Relaxed structures: Pb4Cd2Se3Te3

In Pb4Cd2Se3Te3, every Cd atom was replaced by Zn or Hg. Each began in the structure of Pb4Cd2Se3Te3, and the atoms and the lattice relaxed within its symmetry.

Pb4Cd2Se3Te3 (Cm), relaxed in PBEsol (our DFT code):
{"group": "Cm", "cell": {"a": 14.296, "b": 4.347, "c": 12.218, "beta": 115.08}, "sites": [["Cd", "2a", 0.1876, 0.5, 0.1056], ["Cd", "2a", 0.3253, 0, 0.4048], ["Pb", "2a", 0.0047, 0, 0.2572], ["Pb", "2a", 0.1443, 0.5, 0.5683], ["Pb", "2a", 0.3454, 0, 0.927], ["Pb", "2a", 0.4956, 0.5, 0.7396], ["Se", "2a", 0.1762, 0.5, 0.33], ["Se", "2a", 0.331, 0, 0.177], ["Se", "2a", 0.4739, 0.5, 0.485], ["Te", "2a", 0.0258, 0, 0.012], ["Te", "2a", 0.1713, 0.5, 0.8444], ["Te", "2a", 0.3191, 0, 0.6492]]}

Pb4Cd2Se3Te3 (Cm), relaxed in SOGGA (VASP):
{"group": "Cm", "cell": {"a": 14.212, "b": 4.328, "c": 12.157, "beta": 115.11}, "sites": [["Cd", "2a", 0.1885, 0.5, 0.1052], ["Cd", "2a", 0.3247, 0, 0.4051], ["Pb", "2a", 0.0049, 0, 0.2572], ["Pb", "2a", 0.1433, 0.5, 0.5678], ["Pb", "2a", 0.3459, 0, 0.9275], ["Pb", "2a", 0.4952, 0.5, 0.7394], ["Se", "2a", 0.1763, 0.5, 0.3302], ["Se", "2a", 0.3319, 0, 0.177], ["Se", "2a", 0.4732, 0.5, 0.4846], ["Te", "2a", 0.0264, 0, 0.0121], ["Te", "2a", 0.1713, 0.5, 0.8443], ["Te", "2a", 0.3185, 0, 0.6496]]}

Pb4Zn2Se3Te3 (Cm), relaxed in SOGGA (VASP):
{"group": "Cm", "cell": {"a": 15.369, "b": 4.187, "c": 12.195, "beta": 118.73}, "sites": [["Pb", "2a", 0.0487, 0, 0.7879], ["Pb", "2a", 0.1397, 0.5, 0.117], ["Pb", "2a", 0.3314, 0, 0.4294], ["Pb", "2a", 0.4718, 0.5, 0.2492], ["Se", "2a", 0.0084, 0, 0.5191], ["Se", "2a", 0.2178, 0.5, 0.7864], ["Se", "2a", 0.4045, 0, 0.6985], ["Te", "2a", 0.169, 0.5, 0.3871], ["Te", "2a", 0.3072, 0, 0.142], ["Te", "2a", 0.4727, 0.5, 0.9971], ["Zn", "2a", 0.1094, 0.5, 0.5644], ["Zn", "2a", 0.3194, 0, 0.8219]]}

Pb4Zn2Se3Te3 (Cm), relaxed in LDA (CP2K):
{"group": "Cm", "cell": {"a": 15.366, "b": 4.169, "c": 12.121, "beta": 118.08}, "sites": [["Pb", "2a", 0.041, 0, 0.7818], ["Pb", "2a", 0.1387, 0.5, 0.1167], ["Pb", "2a", 0.3304, 0, 0.4282], ["Pb", "2a", 0.4705, 0.5, 0.2503], ["Se", "2a", 0.012, 0, 0.521], ["Se", "2a", 0.2169, 0.5, 0.7871], ["Se", "2a", 0.4027, 0, 0.6983], ["Te", "2a", 0.1739, 0.5, 0.3879], ["Te", "2a", 0.3134, 0, 0.1504], ["Te", "2a", 0.4803, 0.5, 0.0048], ["Zn", "2a", 0.1111, 0.5, 0.5642], ["Zn", "2a", 0.309, 0, 0.8093]]}

Pb4Hg2Se3Te3 (Cm), relaxed in SOGGA (VASP):
{"group": "Cm", "cell": {"a": 14.121, "b": 4.364, "c": 12.115, "beta": 114.45}, "sites": [["Hg", "2a", 0.1873, 0.5, 0.1009], ["Hg", "2a", 0.3208, 0, 0.4076], ["Pb", "2a", 0.0032, 0, 0.257], ["Pb", "2a", 0.1425, 0.5, 0.5644], ["Pb", "2a", 0.347, 0, 0.9311], ["Pb", "2a", 0.4967, 0.5, 0.7388], ["Se", "2a", 0.1709, 0.5, 0.3283], ["Se", "2a", 0.3331, 0, 0.1812], ["Se", "2a", 0.48, 0.5, 0.4869], ["Te", "2a", 0.0243, 0, 0.0097], ["Te", "2a", 0.173, 0.5, 0.8421], ["Te", "2a", 0.3213, 0, 0.6519]]}

Pb4Hg2Se3Te3 (Cm), relaxed in LDA (CP2K):
{"group": "Cm", "cell": {"a": 14.071, "b": 4.329, "c": 12.019, "beta": 114.41}, "sites": [["Hg", "2a", 0.1865, 0.5, 0.1007], ["Hg", "2a", 0.3222, 0, 0.4072], ["Pb", "2a", 0.0033, 0, 0.2577], ["Pb", "2a", 0.144, 0.5, 0.5651], ["Pb", "2a", 0.3456, 0, 0.9293], ["Pb", "2a", 0.4969, 0.5, 0.7393], ["Se", "2a", 0.1687, 0.5, 0.3282], ["Se", "2a", 0.333, 0, 0.1807], ["Se", "2a", 0.4842, 0.5, 0.4894], ["Te", "2a", 0.0204, 0, 0.0089], ["Te", "2a", 0.1721, 0.5, 0.8409], ["Te", "2a", 0.3231, 0, 0.6527]]}

Pb4Zn2Se3Te3 (Cm), held on the lattice of Pb4Cd2Se3Te3, relaxed in PBEsol (our DFT code):
{"group": "Cm", "cell": {"a": 14.296, "b": 4.347, "c": 12.219, "beta": 115.08}, "sites": [["Pb", "2a", 0.0157, 0, 0.7449], ["Pb", "2a", 0.1598, 0.5, 0.5721], ["Pb", "2a", 0.3565, 0, 0.892], ["Pb", "2a", 0.474, 0.5, 0.2324], ["Se", "2a", 0.1192, 0.5, 0.3146], ["Se", "2a", 0.2931, 0, 0.2045], ["Se", "2a", 0.4788, 0.5, 0.4793], ["Te", "2a", 0.0278, 0, 0.0037], ["Te", "2a", 0.1829, 0.5, 0.8478], ["Te", "2a", 0.326, 0, 0.6186], ["Zn", "2a", 0.1885, 0.5, 0.1661], ["Zn", "2a", 0.3776, 0, 0.4239]]}

Pb4Zn2Se3Te3 (Cm), held on the lattice of Pb4Cd2Se3Te3, relaxed in SOGGA (VASP):
{"group": "Cm", "cell": {"a": 14.212, "b": 4.328, "c": 12.158, "beta": 115.12}, "sites": [["Pb", "2a", 0.0225, 0, 0.7647], ["Pb", "2a", 0.1445, 0.5, 0.1061], ["Pb", "2a", 0.3424, 0, 0.4274], ["Pb", "2a", 0.4863, 0.5, 0.2553], ["Se", "2a", 0.0228, 0, 0.52], ["Se", "2a", 0.2052, 0.5, 0.7996], ["Se", "2a", 0.3748, 0, 0.6827], ["Te", "2a", 0.1749, 0.5, 0.3806], ["Te", "2a", 0.3171, 0, 0.1484], ["Te", "2a", 0.4702, 0.5, 0.994], ["Zn", "2a", 0.1253, 0.5, 0.5793], ["Zn", "2a", 0.3139, 0, 0.8419]]}

Pb4Zn2Se3Te3 (Cm), held on the lattice of Pb4Cd2Se3Te3, relaxed in HSE06 (our DFT code):
{"group": "Cm", "cell": {"a": 14.5, "b": 4.388, "c": 12.367, "beta": 115.07}, "sites": [["Pb", "2a", 0.0175, 0, 0.7449], ["Pb", "2a", 0.163, 0.5, 0.5727], ["Pb", "2a", 0.3561, 0, 0.8884], ["Pb", "2a", 0.4732, 0.5, 0.2292], ["Se", "2a", 0.1121, 0.5, 0.3109], ["Se", "2a", 0.2931, 0, 0.2097], ["Se", "2a", 0.48, 0.5, 0.4763], ["Te", "2a", 0.0191, 0, 0.9955], ["Te", "2a", 0.1792, 0.5, 0.8391], ["Te", "2a", 0.3248, 0, 0.6171], ["Zn", "2a", 0.2007, 0.5, 0.1873], ["Zn", "2a", 0.3813, 0, 0.429]]}

Pb4Zn2Se3Te3 (Cm), held on the lattice of Pb4Cd2Se3Te3, relaxed in LDA (CP2K):
{"group": "Cm", "cell": {"a": 14.117, "b": 4.307, "c": 12.073, "beta": 115.1}, "sites": [["Pb", "2a", 0.0136, 0, 0.7443], ["Pb", "2a", 0.1593, 0.5, 0.5741], ["Pb", "2a", 0.355, 0, 0.8959], ["Pb", "2a", 0.4817, 0.5, 0.2385], ["Se", "2a", 0.1255, 0.5, 0.3164], ["Se", "2a", 0.2959, 0, 0.1996], ["Se", "2a", 0.4762, 0.5, 0.4787], ["Te", "2a", 0.0234, 0, 0.0012], ["Te", "2a", 0.1785, 0.5, 0.8448], ["Te", "2a", 0.323, 0, 0.6206], ["Zn", "2a", 0.1933, 0.5, 0.164], ["Zn", "2a", 0.3745, 0, 0.422]]}
